Relaxed structures: AlAs

Biaxial strain was applied to AlAs in the (110) plane. Positive strain is tensile. The atoms and the rest of the lattice relaxed, so that the only stress is the imposed one.

AlAs (F-43m), -1.6% biaxial strain in the (110) plane, relaxed in r2SCAN (VASP):
{"group": "Imm2", "cell": {"a": 3.95, "b": 4.054, "c": 5.586}, "sites": [["Al", "2a", 0, 0, 0.002], ["As", "2b", 0, 0.5, 0.248]]}

AlAs (F-43m), -0.8% biaxial strain in the (110) plane, relaxed in r2SCAN (VASP):
{"group": "Imm2", "cell": {"a": 3.982, "b": 4.033, "c": 5.631}, "sites": [["Al", "2a", 0, 0, 0.001], ["As", "2b", 0, 0.5, 0.249]]}

AlAs (F-43m), +0.8% biaxial strain in the (110) plane, relaxed in r2SCAN (VASP):
{"group": "Imm2", "cell": {"a": 3.996, "b": 4.046, "c": 5.722}, "sites": [["Al", "2a", 0, 0, 0.0008], ["As", "2b", 0, 0.5, 0.2492]]}

AlAs (F-43m), +1.6% biaxial strain in the (110) plane, relaxed in r2SCAN (VASP):
{"group": "Imm2", "cell": {"a": 3.979, "b": 4.078, "c": 5.767}, "sites": [["Al", "2a", 0, 0, 0.0016], ["As", "2b", 0, 0.5, 0.2484]]}

AlAs (F-43m), +1.6% biaxial strain in the (110) plane, other dimensions held, relaxed in r2SCAN (VASP):
{"group": "Imm2", "cell": {"a": 4.014, "b": 4.078, "c": 5.767}, "sites": [["Al", "2a", 0, 0, 0.001], ["As", "2b", 0, 0.5, 0.249]]}
